Relaxed structures: Ba2ZrSnO6

One point defect at a time was put into Ba2ZrSnO6: O vacancy (next to 2 Sn); Zr interstitial. The perfect cell has 30 atoms. Its lattice was held, and the atoms relaxed.

A neutral Zr interstitial in Ba2ZrSnO6 (P4/mmm), 30-atom cell, relaxed in r2SCAN (VASP):
31
Lattice="4.2196 4.1606 -4.129 4.2196 -4.1606 -4.129 -8.2609 0 -4.3061" pbc="T T T"
O 0.282 0.008 -12.344
O -1.835 0.063 -10.332
Zr 4.44 -0.089 -10.189
Sn 0.221 0.03 -10.177
O 2.317 -0.003 -10.22
Ba -1.959 2.386 -8.528
Ba -1.861 -2.244 -8.251
O 4.596 -0.079 -8.191
Ba 2.331 -2.148 -8.116
O -3.17 -0.019 -8.073
O -0.024 0.075 -8.111
O 2.51 0.043 -6.985
Sn -1.431 0.384 -6.546
Zr -4.144 0.077 -6.268
O -3.98 -2.042 -6.181
O -6.146 0.108 -6.161
O -4.205 2.16 -6.11
O 0.556 -2.163 -6.033
O 0.282 1.852 -6.033
O 4.35 2.081 -5.962
O 4.269 -2.094 -5.947
Zr 4.292 -0.006 -5.879
Zr 1.013 -0.179 -5.738
O 2.695 -0.034 -4.539
Ba -1.889 -2.009 -4.105
O -3.933 -0.016 -4.147
O 0.044 -0.041 -3.896
Ba 2.265 -2.41 -3.819
Ba 2.221 2.313 -3.8
O -1.95 -0.163 -1.961
Sn 0.058 0.001 -1.897

A neutral Zr interstitial in Ba2ZrSnO6 (P4/mmm), 30-atom cell, relaxed in PBEsol (VASP):
31
Lattice="4.2004 4.1416 -4.1133 4.2004 -4.1416 -4.1133 -8.2232 0 -4.2895" pbc="T T T"
O 0.287 0.005 -12.295
O -1.831 0.069 -10.286
O 2.316 -0.002 -10.181
Zr 4.414 -0.095 -10.149
Sn 0.223 0.028 -10.122
Ba -1.962 2.372 -8.504
Ba -1.86 -2.231 -8.217
O 4.594 -0.082 -8.151
Ba 2.317 -2.144 -8.072
O -3.155 -0.012 -8.041
O -0.014 0.041 -8.045
O 2.508 0.05 -6.983
Sn -1.441 0.386 -6.507
Zr -4.124 0.071 -6.233
O -3.966 -2.03 -6.147
O -6.114 0.108 -6.143
O -4.197 2.142 -6.075
O 0.551 -2.149 -6.004
O 0.29 1.851 -6.013
O 4.249 -2.078 -5.926
Zr 4.274 -0.005 -5.865
O 4.333 2.068 -5.949
Zr 1.012 -0.172 -5.736
O 2.672 -0.034 -4.529
Ba -1.876 -1.988 -4.091
O -3.909 -0.015 -4.126
O 0.016 -0.032 -3.907
Ba 2.265 -2.407 -3.815
Ba 2.222 2.306 -3.786
O -1.947 -0.164 -1.957
Sn 0.058 0.002 -1.903
